Relaxed structures: Cu2ZnSiTe4

In Cu2ZnSiTe4, one Te atom in 16 was replaced by S or Sn. All runs used one cell of 32 atoms, in which the atoms and the lattice relaxed.

Cu2ZnSiTe4 (I-42m), relaxed in r2SCAN+D3(BJ)-ATM (our DFT code):
{"group": "I-42m", "cell": {"a": 5.954, "c": 11.829}, "sites": [["Cu", "4d", 0, 0.5, 0.25], ["Si", "2b", 0, 0, 0.5], ["Te", "8i", 0.2421, 0.2421, 0.6296], ["Zn", "2a", 0, 0, 0]]}

S substituting for Te in Cu2ZnSiTe4 (I-42m), 1 in 16, relaxed in r2SCAN (our DFT code):
32
Lattice="5.9331 -5.9331 0.0168 -5.9461 -5.9461 0 -5.9562 0.0101 -11.7914" pbc="T T T"
Si -8.895 -2.997 -11.75
Zn -5.985 -5.907 -11.701
Te -4.436 -10.374 -10.219
Te -1.519 -7.456 -10.219
Te -7.577 -7.441 -10.204
Te -4.451 -4.315 -10.204
Cu -5.979 -8.888 -8.861
Cu -3.004 -5.913 -8.861
Cu -9.117 -6.059 -8.639
Cu -5.833 -2.776 -8.639
Te -7.38 -4.512 -7.468
Te -4.516 -7.377 -7.428
Te -1.43 -4.516 -7.44
S -4.575 -1.371 -7.311
Si 0.081 -6.027 -6.002
Zn -3.085 -2.861 -6.015
Zn -2.971 -8.921 -5.903
Si -5.96 -5.932 -5.908
Te -1.389 -7.393 -4.416
Te 1.447 -4.557 -4.416
Te -4.494 -4.472 -4.417
Te -1.474 -1.452 -4.417
Cu -2.949 -5.936 -3.013
Cu -0.01 -2.997 -3.013
Cu 0.016 -8.901 -2.916
Cu 2.954 -5.962 -2.916
Te -4.405 -7.487 -1.594
Te -1.538 -10.354 -1.523
Te -1.521 -4.425 -1.535
Te 1.524 -7.47 -1.436
Si -2.984 -8.908 0
Zn -5.93 -5.962 -0.024

S substituting for Te in Cu2ZnSiTe4 (I-42m), 1 in 16, relaxed in PBEsol (our DFT code):
32
Lattice="5.8982 -5.8982 0.0172 -5.9097 -5.9097 0 -5.9211 0.0114 -11.6569" pbc="T T T"
Zn -5.953 -5.867 -11.562
Si -8.838 -2.981 -11.614
Te -4.417 -10.317 -10.084
Te -7.532 -7.382 -10.07
Te -1.502 -7.403 -10.084
Te -4.438 -4.287 -10.07
Cu -5.947 -8.828 -8.762
Cu -2.992 -5.872 -8.762
Cu -9.068 -6.02 -8.534
Cu -5.799 -2.752 -8.534
Te -4.481 -7.339 -7.355
Te -7.34 -4.48 -7.404
Te -1.429 -4.481 -7.367
S -4.536 -1.374 -7.25
Zn -3.073 -2.837 -5.958
Si 0.082 -5.991 -5.935
Zn -2.95 -8.869 -5.837
Si -5.924 -5.895 -5.838
Te -1.384 -7.358 -4.351
Te 1.448 -4.526 -4.351
Te -4.456 -4.436 -4.354
Te -1.474 -1.453 -4.354
Cu -2.93 -5.901 -2.984
Cu -0.008 -2.98 -2.984
Cu 0.021 -8.847 -2.879
Cu 2.938 -5.931 -2.879
Te -4.382 -7.437 -1.596
Te -1.517 -10.302 -1.518
Te -1.503 -4.406 -1.536
Te 1.509 -7.418 -1.424
Si -2.964 -8.855 -0.001
Zn -5.889 -5.93 -0.023

S substituting for Te in Cu2ZnSiTe4 (I-42m), 1 in 16, relaxed in r2SCAN+D3(BJ)-ATM (our DFT code):
32
Lattice="5.9043 -5.9043 0.0163 -5.918 -5.918 0 -5.9273 0.0093 -11.7337" pbc="T T T"
Si -8.851 -2.985 -11.691
Zn -5.957 -5.879 -11.641
Te -4.417 -10.328 -10.168
Te -7.542 -7.403 -10.152
Te -1.508 -7.419 -10.168
Te -4.433 -4.294 -10.152
Cu -5.951 -8.845 -8.819
Cu -2.991 -5.885 -8.819
Cu -9.074 -6.031 -8.595
Cu -5.804 -2.762 -8.595
Te -4.492 -7.344 -7.393
Te -7.346 -4.49 -7.435
Te -1.425 -4.493 -7.403
S -4.551 -1.367 -7.277
Si 0.08 -5.998 -5.972
Zn -3.073 -2.845 -5.992
Zn -2.957 -8.879 -5.874
Si -5.932 -5.904 -5.878
Te -1.384 -7.36 -4.393
Te 1.443 -4.534 -4.393
Te -4.469 -4.447 -4.396
Te -1.471 -1.448 -4.396
Cu -2.935 -5.907 -3.001
Cu -0.011 -2.983 -3.001
Cu 0.018 -8.858 -2.901
Cu 2.94 -5.936 -2.901
Te -4.386 -7.45 -1.59
Te -1.529 -10.307 -1.517
Te -1.511 -4.407 -1.529
Te 1.514 -7.432 -1.426
Si -2.971 -8.865 -0.002
Zn -5.901 -5.935 -0.025

S substituting for Te in Cu2ZnSiTe4 (I-42m), 1 in 16, relaxed in HSE06 (our DFT code):
32
Lattice="5.9454 -5.9454 0.0185 -5.9639 -5.9639 0 -5.9729 0.0089 -11.8865" pbc="T T T"
Zn -6.004 -5.923 -11.799
Si -8.923 -3.005 -11.848
Te -4.438 -10.385 -10.323
Te -7.613 -7.472 -10.307
Te -1.542 -7.49 -10.323
Te -4.456 -4.315 -10.307
Cu -6 -8.911 -8.935
Cu -3.017 -5.928 -8.935
Cu -9.145 -6.076 -8.712
Cu -5.852 -2.783 -8.712
Te -4.542 -7.385 -7.473
Te -7.388 -4.54 -7.517
Te -1.418 -4.545 -7.486
S -4.601 -1.363 -7.336
Zn -2.983 -8.945 -5.954
Si -5.978 -5.95 -5.961
Si 0.074 -6.038 -6.042
Zn -3.085 -2.879 -6.045
Te -1.386 -7.401 -4.47
Te 1.437 -4.578 -4.47
Te -4.525 -4.503 -4.469
Te -1.461 -1.439 -4.469
Cu -2.959 -5.953 -3.033
Cu -0.01 -3.005 -3.033
Cu 0.01 -8.922 -2.937
Cu 2.958 -5.974 -2.937
Te -4.408 -7.52 -1.582
Te -1.563 -10.365 -1.514
Te -1.54 -4.423 -1.528
Te 1.537 -7.501 -1.431
Si -2.999 -8.929 0.004
Zn -5.951 -5.977 -0.023

S substituting for Te in Cu2ZnSiTe4 (I-42m), 1 in 16, relaxed in LDA (CP2K):
32
Lattice="5.8676 -5.8676 0.0176 -5.8791 -5.8791 0 -5.8908 0.0117 -11.6433" pbc="T T T"
Si -8.793 -2.965 -11.598
Zn -5.922 -5.836 -11.548
Te -4.395 -10.269 -10.075
Te -1.489 -7.364 -10.075
Te -7.492 -7.341 -10.063
Te -4.417 -4.266 -10.063
Cu -5.916 -8.783 -8.75
Cu -2.975 -5.842 -8.75
Cu -9.023 -5.996 -8.52
Cu -5.763 -2.735 -8.52
Te -7.305 -4.453 -7.389
Te -1.426 -4.453 -7.35
Te -4.456 -7.302 -7.341
S -4.509 -1.37 -7.241
Zn -3.062 -2.818 -5.956
Si 0.084 -5.963 -5.931
Zn -2.936 -8.822 -5.83
Si -5.894 -5.864 -5.831
Te -1.378 -7.322 -4.353
Te 1.443 -4.501 -4.353
Te -4.432 -4.408 -4.357
Te -1.471 -1.447 -4.357
Cu -2.915 -5.87 -2.982
Cu -0.01 -2.964 -2.982
Cu 0.021 -8.801 -2.875
Cu 2.921 -5.9 -2.875
Te -4.363 -7.395 -1.588
Te -1.508 -10.251 -1.509
Te -1.494 -4.385 -1.527
Te 1.498 -7.377 -1.415
Si -2.95 -8.808 0
Zn -5.859 -5.899 -0.022

Sn substituting for Te in Cu2ZnSiTe4 (I-42m), 1 in 16, relaxed in r2SCAN (our DFT code):
32
Lattice="5.9912 -5.9912 -0.0254 -5.9339 -5.9339 0 -5.9375 0.0036 -11.9547" pbc="T T T"
Zn 0.048 -5.982 -11.929
Te -4.341 -10.392 -10.386
Te -7.393 -7.502 -10.441
Te -1.476 -7.527 -10.386
Te -4.365 -4.475 -10.441
Cu -5.907 -8.96 -8.956
Cu -2.907 -5.961 -8.956
Cu -8.808 -5.924 -9.021
Cu -5.943 -3.059 -9.021
Sn -4.442 -1.492 -7.647
Te -4.488 -7.38 -7.528
Te -7.395 -4.473 -7.463
Te -1.389 -4.544 -7.491
Si -5.918 -5.95 -5.956
Si 0.116 -6.05 -6.027
Zn -2.956 -2.978 -6.05
Zn -2.969 -8.899 -5.935
Te -1.425 -7.37 -4.426
Te -4.498 -4.475 -4.433
Te 1.436 -4.508 -4.426
Te -1.459 -1.435 -4.433
Cu 0.009 -8.953 -3.035
Cu -2.969 -5.935 -2.986
Cu 3.019 -5.943 -3.035
Cu 0.001 -2.965 -2.986
Te 1.581 -7.515 -1.622
Te -1.485 -10.383 -1.539
Te -4.41 -7.458 -1.529
Te -1.532 -4.402 -1.542
Zn 0.047 -5.981 -0.079
Si -2.944 -8.924 -0.02
Si 3.006 -8.94 -0.03

Sn substituting for Te in Cu2ZnSiTe4 (I-42m), 1 in 16, relaxed in PBEsol (our DFT code):
32
Lattice="5.9464 -5.9464 -0.03 -5.9021 -5.9021 0 -5.8946 -0.0075 -11.8251" pbc="T T T"
Zn 0.047 -5.949 -11.796
Te -4.323 -10.347 -10.253
Te -7.334 -7.462 -10.32
Te -1.457 -7.482 -10.253
Te -4.342 -4.471 -10.32
Cu -5.873 -8.917 -8.858
Cu -8.733 -5.899 -8.927
Cu -2.887 -5.931 -8.858
Cu -5.905 -3.071 -8.927
Sn -4.41 -1.492 -7.603
Te -4.457 -7.347 -7.468
Te -1.389 -4.513 -7.423
Te -7.359 -4.445 -7.389
Si 0.12 -6.022 -5.967
Zn -2.94 -2.962 -5.979
Zn -2.958 -8.846 -5.876
Si -5.883 -5.921 -5.895
Te -1.434 -7.325 -4.37
Te 1.422 -4.468 -4.37
Te -4.469 -4.439 -4.374
Te -1.463 -1.433 -4.374
Cu -0.007 -8.895 -3.005
Cu -2.958 -5.894 -2.951
Cu 2.993 -5.895 -3.005
Cu -0.008 -2.944 -2.951
Te 1.559 -7.461 -1.635
Te -1.478 -10.327 -1.537
Te -4.401 -7.403 -1.53
Te -1.521 -4.381 -1.536
Zn 0.046 -5.948 -0.088
Si -2.936 -8.868 -0.022
Si 2.975 -8.877 -0.029

Sn substituting for Te in Cu2ZnSiTe4 (I-42m), 1 in 16, relaxed in r2SCAN+D3(BJ)-ATM (our DFT code):
32
Lattice="5.9594 -5.9594 -0.028 -5.9057 -5.9057 0 -5.9049 -0.0007 -11.9016" pbc="T T T"
Zn 0.049 -5.954 -11.877
Te -7.352 -7.467 -10.397
Te -4.345 -4.459 -10.397
Te -4.32 -10.346 -10.339
Te -1.466 -7.491 -10.339
Cu -8.759 -5.9 -8.98
Cu -5.911 -3.052 -8.98
Cu -5.878 -8.919 -8.918
Cu -2.892 -5.934 -8.918
Sn -4.42 -1.486 -7.619
Te -4.464 -7.347 -7.498
Te -1.383 -4.523 -7.46
Te -7.36 -4.451 -7.43
Si 0.118 -6.024 -5.999
Zn -2.94 -2.965 -6.024
Zn -2.955 -8.856 -5.912
Si -5.888 -5.923 -5.932
Te -1.423 -7.335 -4.406
Te -4.474 -4.451 -4.415
Te 1.429 -4.483 -4.406
Te -1.455 -1.432 -4.415
Cu 0.006 -8.91 -3.023
Cu -2.956 -5.905 -2.973
Cu 3.004 -5.912 -3.023
Cu -0.001 -2.95 -2.973
Te 1.571 -7.477 -1.62
Te -1.478 -10.334 -1.534
Te -4.393 -7.418 -1.524
Te -1.524 -4.382 -1.535
Zn 0.047 -5.953 -0.083
Si -2.932 -8.879 -0.021
Si 2.989 -8.894 -0.031

Sn substituting for Te in Cu2ZnSiTe4 (I-42m), 1 in 16, relaxed in HSE06 (our DFT code) (doubtful: the k-mesh, or the interpolation on it, may be too coarse):
32
Lattice="6.0102 -6.0102 -0.0365 -5.9166 -5.9166 0 -5.9275 0.0109 -12.1059" pbc="T T T"
Zn 0.082 -5.999 -12.102
Te -4.299 -10.365 -10.56
Te -7.368 -7.512 -10.603
Te -1.468 -7.534 -10.56
Te -4.321 -4.465 -10.603
Cu -8.752 -5.884 -9.193
Cu -5.949 -3.081 -9.193
Cu -5.87 -8.953 -9.071
Cu -2.88 -5.963 -9.071
Sn -4.45 -1.467 -7.731
Te -4.479 -7.355 -7.599
Te -1.347 -4.57 -7.568
Te -7.372 -4.461 -7.536
Si 0.142 -6.059 -6.076
Zn -2.919 -2.997 -6.109
Zn -2.95 -8.883 -6.003
Si -5.895 -5.938 -6.034
Te -1.392 -7.359 -4.491
Te -4.5 -4.477 -4.505
Te 1.442 -4.524 -4.491
Te -1.44 -1.416 -4.505
Cu 0.038 -8.958 -3.079
Cu 3.041 -5.954 -3.079
Cu -2.952 -5.928 -3.029
Cu 0.011 -2.965 -3.029
Te 1.622 -7.538 -1.621
Te -1.466 -10.367 -1.54
Te -4.37 -7.463 -1.524
Te -1.533 -4.384 -1.538
Zn 0.066 -5.983 -0.089
Si 3.038 -8.955 -0.046
Si -2.914 -8.919 -0.03

Sn substituting for Te in Cu2ZnSiTe4 (I-42m), 1 in 16, relaxed in LDA (CP2K):
32
Lattice="5.9171 -5.9171 -0.0253 -5.8734 -5.8734 0 -5.8703 -0.0031 -11.8094" pbc="T T T"
Si -2.908 -8.839 -11.833
Zn 0.04 -5.913 -11.783
Te -7.308 -7.415 -10.305
Te -4.331 -4.439 -10.305
Te -4.311 -10.294 -10.245
Te -1.452 -7.436 -10.245
Cu -8.724 -5.884 -8.895
Cu -5.863 -3.023 -8.895
Cu -5.849 -8.866 -8.847
Cu -2.881 -5.897 -8.847
Sn -4.391 -1.483 -7.559
Te -4.434 -7.313 -7.449
Te -1.389 -4.485 -7.407
Te -7.325 -4.421 -7.384
Si 0.117 -5.991 -5.967
Zn -2.933 -2.94 -5.976
Zn -2.94 -8.807 -5.873
Si -5.858 -5.889 -5.886
Te -1.426 -7.295 -4.373
Te -4.442 -4.417 -4.374
Te 1.422 -4.448 -4.373
Te -1.457 -1.431 -4.374
Cu -0.003 -8.85 -2.997
Cu -2.941 -5.87 -2.95
Cu 2.976 -5.871 -2.997
Cu -0.003 -2.933 -2.95
Te 1.546 -7.419 -1.614
Te -1.469 -10.277 -1.53
Te -4.38 -7.366 -1.523
Te -1.51 -4.363 -1.531
Zn 0.04 -5.914 -0.075
Si -2.921 -8.825 -0.018
